Relaxed structures: Ag7Sn

In Ag7Sn, one Sn atom in 4 was replaced by Ge or Pb. All runs used one cell of 32 atoms, in which the atoms and the lattice relaxed.

Ag7Sn (Fm-3m), relaxed in r2SCAN:
{"group": "Fm-3m", "cell": {"a": 8.316}, "sites": [["Ag", "4a", 0, 0, 0], ["Ag", "24d", 0, 0.25, 0.25], ["Sn", "4b", 0, 0, 0.5]]}

Ag7Sn (Fm-3m), relaxed in PBEsol:
{"group": "Fm-3m", "cell": {"a": 8.217}, "sites": [["Ag", "4a", 0, 0, 0], ["Ag", "24d", 0, 0.25, 0.25], ["Sn", "4b", 0, 0, 0.5]]}

Ag7Sn (Fm-3m), relaxed in r2SCAN+SOC:
{"group": "Fm-3m", "cell": {"a": 8.312}, "sites": [["Ag", "4a", 0, 0, 0], ["Ag", "24d", 0, 0.25, 0.25], ["Sn", "4b", 0, 0, 0.5]]}

Ag7Sn (Fm-3m), relaxed in HSE06:
{"group": "Fm-3m", "cell": {"a": 8.369}, "sites": [["Ag", "4a", 0, 0, 0], ["Ag", "24d", 0, 0.25, 0.25], ["Sn", "4b", 0, 0, 0.5]]}

Ge substituting for Sn in Ag7Sn (Fm-3m), 1 in 4, relaxed in r2SCAN:
{"group": "Pm-3m", "cell": {"a": 8.291}, "sites": [["Ag", "1a", 0, 0, 0], ["Ag", "3c", 0, 0.5, 0.5], ["Ag", "12i", 0, 0.2507, 0.2507], ["Ag", "12j", 0.2532, 0.2532, 0.5], ["Ge", "1b", 0.5, 0.5, 0.5], ["Sn", "3d", 0, 0, 0.5]]}

Ge substituting for Sn in Ag7Sn (Fm-3m), 1 in 4, relaxed in PBEsol:
{"group": "Pm-3m", "cell": {"a": 8.191}, "sites": [["Ag", "1a", 0, 0, 0], ["Ag", "3c", 0, 0.5, 0.5], ["Ag", "12i", 0, 0.2506, 0.2506], ["Ag", "12j", 0.2531, 0.2531, 0.5], ["Ge", "1b", 0.5, 0.5, 0.5], ["Sn", "3d", 0, 0, 0.5]]}

Ge substituting for Sn in Ag7Sn (Fm-3m), 1 in 4, relaxed in r2SCAN+SOC:
{"group": "Pm-3m", "cell": {"a": 8.287}, "sites": [["Ag", "1a", 0, 0, 0], ["Ag", "3c", 0, 0.5, 0.5], ["Ag", "12i", 0, 0.2506, 0.2506], ["Ag", "12j", 0.2532, 0.2532, 0.5], ["Ge", "1b", 0.5, 0.5, 0.5], ["Sn", "3d", 0, 0, 0.5]]}

Ge substituting for Sn in Ag7Sn (Fm-3m), 1 in 4, relaxed in HSE06:
{"group": "Pm-3m", "cell": {"a": 8.346}, "sites": [["Ag", "1a", 0, 0, 0], ["Ag", "3c", 0, 0.5, 0.5], ["Ag", "12i", 0, 0.2505, 0.2505], ["Ag", "12j", 0.253, 0.253, 0.5], ["Ge", "1b", 0.5, 0.5, 0.5], ["Sn", "3d", 0, 0, 0.5]]}

Pb substituting for Sn in Ag7Sn (Fm-3m), 1 in 4, relaxed in r2SCAN:
{"group": "Pm-3m", "cell": {"a": 8.341}, "sites": [["Ag", "1a", 0, 0, 0], ["Ag", "3c", 0, 0.5, 0.5], ["Ag", "12i", 0, 0.2495, 0.2495], ["Ag", "12j", 0.2472, 0.2472, 0.5], ["Pb", "1b", 0.5, 0.5, 0.5], ["Sn", "3d", 0, 0, 0.5]]}

Pb substituting for Sn in Ag7Sn (Fm-3m), 1 in 4, relaxed in PBEsol:
{"group": "Pm-3m", "cell": {"a": 8.238}, "sites": [["Ag", "1a", 0, 0, 0], ["Ag", "3c", 0, 0.5, 0.5], ["Ag", "12i", 0, 0.2496, 0.2496], ["Ag", "12j", 0.2474, 0.2474, 0.5], ["Pb", "1b", 0.5, 0.5, 0.5], ["Sn", "3d", 0, 0, 0.5]]}

Pb substituting for Sn in Ag7Sn (Fm-3m), 1 in 4, relaxed in r2SCAN+SOC:
{"group": "Pm-3m", "cell": {"a": 8.336}, "sites": [["Ag", "1a", 0, 0, 0], ["Ag", "3c", 0, 0.5, 0.5], ["Ag", "12i", 0, 0.2496, 0.2496], ["Ag", "12j", 0.2472, 0.2472, 0.5], ["Pb", "1b", 0.5, 0.5, 0.5], ["Sn", "3d", 0, 0, 0.5]]}

Pb substituting for Sn in Ag7Sn (Fm-3m), 1 in 4, relaxed in HSE06:
{"group": "Pm-3m", "cell": {"a": 8.396}, "sites": [["Ag", "1a", 0, 0, 0], ["Ag", "3c", 0, 0.5, 0.5], ["Ag", "12i", 0, 0.2495, 0.2495], ["Ag", "12j", 0.2472, 0.2472, 0.5], ["Pb", "1b", 0.5, 0.5, 0.5], ["Sn", "3d", 0, 0, 0.5]]}
